Computed properties of Hf2Nb2Zn (I4/mmm)

The starting structure is a calculated one from the Alexandria database (agm005979188).

r2SCAN: meta-GGA DFT (our DFT code), gave the structure
HSE06: hybrid DFT (our DFT code), relaxed for itself

Computing times, on virtual CPUs of a shared AMD EPYC server
Method | k-points | One run
r2SCAN (our DFT code) | 11×11×11 | 51 s on 1 CPU
OFR2 (VASP) | 11×11×11 | not given
r2SCAN+SOC (our DFT code) | 11×11×11 | 96 s on 2 CPUs
HISS (our DFT code) | 9×9×9 | 43 s on 8 CPUs
HSE06 (our DFT code) | 9×9×9 | 38 s on 8 CPUs
PBEsol+DMFT (w2dynamics) | 10×10×10 | not given
One run is the wall time to compute the 5-atom cell from scratch, at fixed geometry with those k-points, plus any analysis of its bands, orbitals and charges, which differs between methods. DMFT's k-points and times are for primitive cells, which can have fewer atoms, and one run covers its bands and all the iterations of its loop.

The plasma energy is the unscreened one, from the bands' slopes on the Fermi surface, which was sampled on a fine grid of its own, and not on the k-mesh. It is not the plasmon's energy, which is shifted by transitions between bands. Among metals that have been measured, Drude fits to optical data mostly come within 10% of such values for simple and noble metals. They are up to about 40% lower for transition metals and their compounds, and lower still for strongly correlated ones. The mean over directions is a root mean square, and can be far from the value in any one direction: here the values in the basal plane and along c differ by a factor of up to 1.7. Spin-orbit coupling can matter with Hf: in tests on metals with 5d elements, it lowered the plasma energy by 5% typically and 17% at most. The resistivity is only the part that phonons cause in a perfect, ordered crystal, by the Boltzmann equation with harmonic phonons and no thermal expansion. In tests, half of 74 compounds measured 1.1 to 2 times r2SCAN's value, or 1.2 to 2.1 times PBEsol's, in part from their defects. A quarter measured more, carbides often several times as much, and a few about a third less than was computed. Spin-orbit coupling is left out, and can matter with Hf: in tests with Ta, W, Re, Ir and Pt, leaving it out put the resistivity 4 to 36% low. With a mean free path under about 3 nm a real metal's resistivity begins to saturate. That is left out, and may be why PBEsol puts titanium's and vanadium's about 25% high. Vanadium's is 60% high in r2SCAN, which makes its coupling too strong. The mean over directions is the inverse of the mean conductivity, and is near a polycrystal's value. HSE06 tends to make a metal's bands too wide and its moments too large, so a GGA is often nearer to measurement.

data_Hf2Nb2Zn
_symmetry_space_group_name_H-M 'I4/mmm'
_symmetry_Int_Tables_number 139
_cell_length_a 3.353
_cell_length_b 3.353
_cell_length_c 16.704
_cell_angle_alpha 90
_cell_angle_beta 90
_cell_angle_gamma 90
loop_
_atom_site_label
_atom_site_fract_x
_atom_site_fract_y
_atom_site_fract_z
Zn1 0 0 0
Nb1 0 0 0.2053
Hf1 0 0 0.4007

At 0 K, r2SCAN finds no imaginary vibration in a supercell of 320 atoms.

Property | r2SCAN | HSE06
Formation energy (eV/atom) | −0.112 | −0.081
Volume per atom (Å³) | 18.78 | 19.03
Resistivity from phonons at 300 K (mean over directions), in μΩ cm | 38.0 | n/a
Drude plasma energy (mean over directions), in eV | 5.15 | n/a

It has no band gap in r2SCAN, and the states at the Fermi level are mainly Hf d and Nb d. It has none in HISS or HSE06 either. Dynamical mean-field theory (PBEsol+DMFT in w2dynamics; U = 3 eV and J = 0.48 eV on Nb d) describes the paramagnet at 600 K. Such results depend on U and J. The paramagnet is a Fermi liquid. It has a mass enhancement of 1.1 and no large unscreened d moment.